Y8Ag2Ga (C2/m)

The starting structure is a calculated one from the Alexandria database (agm003528030).

How was it computed?
Structure relaxed by r2SCAN in the program VASP. Relaxed separately: PBEsol (GPAW) and the machine-learned potential MACE-MPA-0.

Computing times, on virtual CPUs of a shared Intel Xeon server
Method | k-points | One run
r2SCAN (VASP) | 7×7×5 | not given
r2SCAN (GPAW) | 7×7×5 | 15 min on 8 CPUs
PBEsol (GPAW) | 7×7×5 | 4.3 min on 8 CPUs
SCAN+rVV10 (VASP) | 7×7×5 | not given
MACE-MPA-0 | n/a | under 1 s on 1 CPU
One run is the wall time to compute the 11-atom cell from scratch, at fixed geometry with those k-points, plus any analysis of its bands, orbitals and charges, which differs between methods.

The density of states is a broadened average over interpolated bands, and can be 20% or more from the value at the Fermi level itself.

Where are the atoms?
The crystal is monoclinic (C2/m). Its primitive cell in POSCAR format:
Y8Ag2Ga
1.0
8.9679 -2.6024 -0.0246
8.9679 2.6024 -0.0246
-2.111 0 6.6027
Ga Y Ag
1 8 2
Direct
0 0 0
0.0931 0.0931 0.4553
0.9069 0.9069 0.5447
0.1684 0.1684 0.982
0.8316 0.8316 0.018
0.3016 0.3016 0.6803
0.6984 0.6984 0.3197
0.4704 0.4704 0.2121
0.5296 0.5296 0.7879
0.3192 0.3192 0.2808
0.6808 0.6808 0.7192

What does the calculation predict?
Formation energy (eV/atom): r2SCAN gives −0.262, PBEsol gives −0.239, MACE-MPA-0 gives −0.220
Volume per atom (Å³): r2SCAN gives 27.99, PBEsol gives 26.62, MACE-MPA-0 gives 27.75
Bulk modulus (GPa): MACE-MPA-0 gives 53
Density of states within 0.4 eV of E_F (states/eV per atom): r2SCAN gives 0.81, PBEsol gives 0.91

It has no band gap in r2SCAN, and the states at the Fermi level are mainly Y d.

What is known of its stability?
At 0 K, MACE-MPA-0 finds no imaginary vibration in a supercell of 22 atoms.